Relaxed structures: Hf2TaS3Se3

The amount of V in a sheet of Hf2TaS3Se3 was varied, by putting it in place of one Ta atom in cells of 63 and 36 atoms. In each cell the atoms and the in-plane lattice relaxed.

A sheet of Hf2TaS3Se3, relaxed in PBEsol:
9
Lattice="6.1448 0 0 -3.0724 5.3215 0 0 0 16.1117" pbc="T T F"
S 2.076 0.048 6.509
S 5.066 1.774 6.509
S 2.076 3.5 6.509
Hf 0 0 7.939
Hf 0 3.548 7.939
Ta 3.072 1.774 7.956
Se 4.08 0.028 9.601
Se 1.057 1.774 9.601
Se 4.08 3.519 9.601

A sheet of Hf2TaS3Se3, relaxed in r2SCAN:
9
Lattice="6.2547 0 0 -3.1273 5.4167 0 0 0 16.1117" pbc="T T F"
S 2.113 0.049 6.528
S 5.155 1.806 6.528
S 2.113 3.562 6.528
Hf 0 0 7.94
Hf 0 3.611 7.94
Ta 3.127 1.806 7.959
Se 4.151 0.032 9.579
Se 1.079 1.806 9.579
Se 4.151 3.579 9.579

V substituting for Ta in a sheet of Hf2TaS3Se3, 14.3% V, spin-polarized, relaxed in PBEsol:
63
Lattice="-15.3836 5.329 0 3.0767 -15.9871 0 0 0 16.1117" pbc="T T F"
S 1.98 -14.214 6.507
S -0.999 -12.494 6.537
S -10.212 -10.591 6.487
S -4.076 -10.606 6.517
S -7.259 -8.877 6.487
S -1.083 -8.885 6.531
S -10.22 -7.177 6.487
S -4.079 -7.154 6.52
S -13.302 -5.284 6.52
S -7.147 -5.266 6.507
S -1 -5.278 6.531
S -10.315 -3.556 6.517
S -4.168 -3.546 6.537
S -13.301 -1.825 6.531
S -7.149 -1.829 6.533
S -0.993 -1.826 6.517
S -10.217 0.053 6.537
S -4.071 0.052 6.533
S -13.386 1.78 6.52
S -7.24 1.777 6.533
S -10.217 3.493 6.507
Hf -3.099 -12.421 7.947
Hf 0.013 -10.674 7.945
Hf -12.231 -10.624 7.909
Hf -6.221 -10.609 7.909
Hf -12.24 -7.149 7.911
Hf -6.225 -7.142 7.911
Hf 0 -7.105 7.946
Hf -9.239 -5.412 7.909
Hf -3.097 -5.332 7.945
Hf -9.23 -1.802 7.947
Hf -3.054 -1.763 7.947
Hf -12.3 0.019 7.945
Hf -6.153 0 7.949
Hf -12.302 3.633 7.911
Ta 0.017 -14.212 7.987
V -9.23 -8.882 7.954
Ta -3.104 -8.878 7.95
Ta -12.297 -3.578 7.95
Ta -6.163 -3.567 7.987
Ta 0.017 -3.531 7.95
Ta -9.238 1.792 7.987
Se -2.017 -14.207 9.604
Se 1.028 -12.468 9.594
Se -5.159 -12.443 9.593
Se -8.236 -10.598 9.576
Se -2.075 -10.619 9.594
Se -11.213 -8.884 9.576
Se -5.104 -8.879 9.589
Se 1.065 -8.888 9.598
Se -8.241 -7.163 9.576
Se -2.077 -7.136 9.598
Se -11.296 -5.31 9.589
Se -5.158 -5.315 9.594
Se 1.012 -5.292 9.598
Se -8.182 -3.575 9.593
Se -2.005 -3.551 9.594
Se -11.303 -1.817 9.594
Se -5.141 -1.808 9.604
Se -8.225 0.028 9.604
Se -2.043 0.031 9.593
Se -11.254 1.795 9.594
Se -14.367 3.53 9.589

V substituting for Ta in a sheet of Hf2TaS3Se3, 14.3% V, spin-polarized, relaxed in r2SCAN:
63
Lattice="-15.6874 5.4343 0 3.1375 -16.3028 0 0 0 16.1117" pbc="T T F"
S 2.011 -14.496 6.534
S -10.446 -10.857 6.486
S -4.146 -10.813 6.541
S -7.337 -9.052 6.486
S -10.455 -7.262 6.486
S -4.149 -7.292 6.547
S -13.573 -5.381 6.547
S -7.285 -5.362 6.534
S -10.525 -3.619 6.541
S -7.291 -1.866 6.549
S -1.016 -1.871 6.541
S -4.151 0.053 6.549
S -13.653 1.805 6.547
S -7.383 1.813 6.549
S -10.414 3.556 6.534
S -1.018 -12.74 6.56
S -1.101 -9.058 6.557
S -1.019 -5.386 6.557
S -4.249 -3.617 6.56
S -13.567 -1.859 6.557
S -10.42 0.054 6.56
Hf -3.167 -12.663 7.947
Hf -12.46 -10.83 7.913
Hf -6.353 -10.81 7.913
V -9.412 -9.057 7.941
Ta -3.156 -9.05 7.947
Hf -12.47 -7.298 7.916
Hf -6.361 -7.288 7.916
Hf -9.424 -5.531 7.913
Ta -12.546 -3.643 7.947
Ta 0.015 -3.61 7.947
Hf -9.413 -1.845 7.947
Hf -3.108 -1.795 7.947
Hf -6.275 0 7.937
Hf -12.544 3.718 7.916
Ta 0.012 -14.489 7.99
Hf 0.016 -10.889 7.954
Hf 0 -7.246 7.96
Hf -3.163 -5.438 7.954
Ta -6.279 -3.634 7.99
Hf -12.541 0.024 7.954
Ta -9.42 1.82 7.99
Se -2.057 -14.492 9.576
Se -5.253 -12.702 9.567
Se 1.033 -12.718 9.572
Se -8.375 -10.847 9.563
Se -2.12 -10.826 9.57
Se -11.482 -9.06 9.563
Se -5.191 -9.052 9.564
Se 1.089 -9.064 9.58
Se -8.381 -7.264 9.563
Se -2.119 -7.279 9.58
Se -11.528 -5.404 9.564
Se -5.255 -5.404 9.572
Se 1.031 -5.393 9.58
Se -8.335 -3.633 9.567
Se -2.04 -3.619 9.57
Se -11.527 -1.858 9.57
Se -5.247 -1.841 9.576
Se -8.384 0.03 9.576
Se -2.099 0.032 9.567
Se -11.465 1.819 9.572
Se -14.656 3.587 9.564

V substituting for Ta in a sheet of Hf2TaS3Se3, 25% V, spin-polarized, relaxed in PBEsol:
36
Lattice="12.324 0 0 -6.162 10.6729 0 0 0 16.1117" pbc="T T F"
S 2.092 0.066 6.505
S 8.247 0.054 6.541
S 5.059 1.779 6.505
S 11.233 1.779 6.519
S 2.092 3.491 6.505
S 8.247 3.503 6.541
S -0.995 5.39 6.541
S 5.167 5.392 6.519
S 1.992 7.115 6.541
S 8.154 7.116 6.541
S -0.995 8.839 6.519
S 5.167 8.84 6.541
Hf 0.069 0.037 7.922
Hf 6.095 0.041 7.922
Hf 0.069 3.521 7.922
Hf 6.095 3.516 7.922
Hf -3.081 5.336 7.947
Hf 3.078 5.258 7.922
Hf 3.081 8.894 7.947
Hf -3.084 8.972 7.922
V 3.081 1.779 7.972
Ta 9.239 1.779 7.967
Ta 0.002 7.112 7.967
Ta 6.164 7.118 7.967
Se 10.257 0.036 9.582
Se 4.078 0.051 9.587
Se 1.086 1.779 9.587
Se 7.215 1.779 9.594
Se 4.078 3.506 9.587
Se 10.257 3.522 9.582
Se 1.014 5.359 9.594
Se 7.164 5.365 9.582
Se -2.017 7.122 9.582
Se 4.145 7.109 9.582
Se 1.002 8.865 9.582
Se 7.176 8.871 9.594

V substituting for Ta in a sheet of Hf2TaS3Se3, 25% V, spin-polarized, relaxed in r2SCAN:
36
Lattice="12.5919 0 0 -6.2959 10.9049 0 0 0 16.1117" pbc="T T F"
S 2.105 0.011 6.506
S 5.233 1.817 6.506
S 11.473 1.817 6.545
S 2.105 3.623 6.506
S 5.281 5.512 6.545
S -1.015 9.028 6.545
S 8.435 0.055 6.573
S 8.435 3.58 6.573
S -1.022 5.515 6.573
S 2.031 7.277 6.573
S 8.327 7.263 6.573
S 5.274 9.025 6.573
Hf 0.084 0.046 7.925
Hf 6.214 0.049 7.925
Hf 0.084 3.589 7.925
Hf 6.214 3.586 7.925
Hf 3.146 5.357 7.925
Hf -3.15 9.183 7.925
V 3.148 1.817 7.958
Ta 9.435 1.817 7.966
Hf -3.148 5.452 7.957
Ta 0.004 7.262 7.966
Ta 6.3 7.278 7.966
Hf 3.148 9.087 7.957
Se 4.19 0.013 9.57
Se 10.468 0.043 9.553
Se 1.064 1.817 9.57
Se 7.38 1.817 9.57
Se 4.19 3.622 9.57
Se 10.468 3.592 9.553
Se 1.032 5.483 9.57
Se 7.321 5.496 9.553
Se -2.049 7.27 9.553
Se 4.247 7.27 9.553
Se 1.025 9.044 9.553
Se 7.328 9.057 9.57
